Relaxed structures: RbKPtTe2

One point defect at a time was put into RbKPtTe2: Rb vacancy; Pt vacancy. The perfect cell has 40 atoms. Its lattice was held, and the atoms relaxed.

A neutral Rb vacancy in RbKPtTe2 (Imm2), 40-atom cell, spin-polarized, relaxed in r2SCAN:
{"group": "Fmm2", "cell": {"a": 16.017, "b": 16.156, "c": 21.105}, "sites": [["K", "4a", 0, 0, 0.2052], ["K", "4a", 0, 0, 0.6995], ["K", "8d", 0.2483, 0, 0.7045], ["K", "16e", 0.1235, 0.2478, 0.4554], ["Pt", "8b", 0.25, 0.25, 0.1023], ["Pt", "8c", 0, 0.2446, 0.1024], ["Pt", "8d", 0.1247, 0, 0.8495], ["Pt", "8d", 0.1254, 0, 0.3493], ["Rb", "4a", 0, 0, 0.9997], ["Rb", "8d", 0.2282, 0, 0.5], ["Rb", "16e", 0.1246, 0.2468, 0.2518], ["Te", "8c", 0, 0.1059, 0.3536], ["Te", "8c", 0, 0.1081, 0.8494], ["Te", "16e", 0.1224, 0.1457, 0.6027], ["Te", "16e", 0.1277, 0.1389, 0.1006], ["Te", "16e", 0.249, 0.1082, 0.8506]]}

A neutral Rb vacancy in RbKPtTe2 (Imm2), 40-atom cell, spin-polarized, relaxed in PBEsol:
{"group": "Fmm2", "cell": {"a": 15.799, "b": 15.946, "c": 20.973}, "sites": [["K", "4a", 0, 0, 0.2995], ["K", "4a", 0, 0, 0.7945], ["K", "8c", 0, 0.248, 0.295], ["K", "16e", 0.2477, 0.1235, 0.544], ["Pt", "8b", 0.25, 0.25, 0.3977], ["Pt", "8c", 0, 0.1247, 0.1508], ["Pt", "8c", 0, 0.1255, 0.6513], ["Pt", "8d", 0.2438, 0, 0.898], ["Rb", "4a", 0, 0, 0.0006], ["Rb", "8c", 0, 0.2289, 0.5004], ["Rb", "16e", 0.2468, 0.1246, 0.7489], ["Te", "8d", 0.107, 0, 0.6466], ["Te", "8d", 0.1093, 0, 0.1503], ["Te", "16e", 0.1093, 0.249, 0.1492], ["Te", "16e", 0.1374, 0.1279, 0.8992], ["Te", "16e", 0.1447, 0.1222, 0.3974]]}

A neutral Pt vacancy in RbKPtTe2 (Imm2), 40-atom cell, spin-polarized, relaxed in r2SCAN:
{"group": "Fmm2", "cell": {"a": 16.017, "b": 16.156, "c": 21.105}, "sites": [["K", "8b", 0.25, 0.25, 0.0799], ["K", "8c", 0, 0.2489, 0.5801], ["K", "8d", 0.1244, 0, 0.3286], ["K", "8d", 0.1272, 0, 0.8331], ["Pt", "4a", 0, 0, 0.4751], ["Pt", "8d", 0.2461, 0, 0.9763], ["Pt", "16e", 0.125, 0.2498, 0.7258], ["Rb", "8b", 0.25, 0.25, 0.3738], ["Rb", "8c", 0, 0.2485, 0.3762], ["Rb", "8d", 0.1247, 0, 0.6261], ["Rb", "8d", 0.1249, 0, 0.1236], ["Te", "8c", 0, 0.1414, 0.7274], ["Te", "8c", 0, 0.1419, 0.2257], ["Te", "16e", 0.1265, 0.107, 0.4756], ["Te", "16e", 0.1303, 0.1168, 0.9776], ["Te", "16e", 0.2498, 0.1416, 0.2255]]}

A neutral Pt vacancy in RbKPtTe2 (Imm2), 40-atom cell, spin-polarized, relaxed in PBEsol:
{"group": "Fmm2", "cell": {"a": 15.799, "b": 15.946, "c": 20.973}, "sites": [["K", "8b", 0.25, 0.25, 0.1701], ["K", "8c", 0, 0.1246, 0.921], ["K", "8c", 0, 0.1269, 0.4165], ["K", "8d", 0.2486, 0, 0.6695], ["Pt", "4a", 0, 0, 0.7747], ["Pt", "8c", 0, 0.2457, 0.2738], ["Pt", "16e", 0.2498, 0.125, 0.5241], ["Rb", "8b", 0.25, 0.25, 0.3763], ["Rb", "8c", 0, 0.1248, 0.6244], ["Rb", "8c", 0, 0.125, 0.1269], ["Rb", "8d", 0.2481, 0, 0.8744], ["Te", "8d", 0.1402, 0, 0.5224], ["Te", "8d", 0.1408, 0, 0.0244], ["Te", "16e", 0.1081, 0.1269, 0.7743], ["Te", "16e", 0.1174, 0.1289, 0.2725], ["Te", "16e", 0.1405, 0.2498, 0.0244]]}
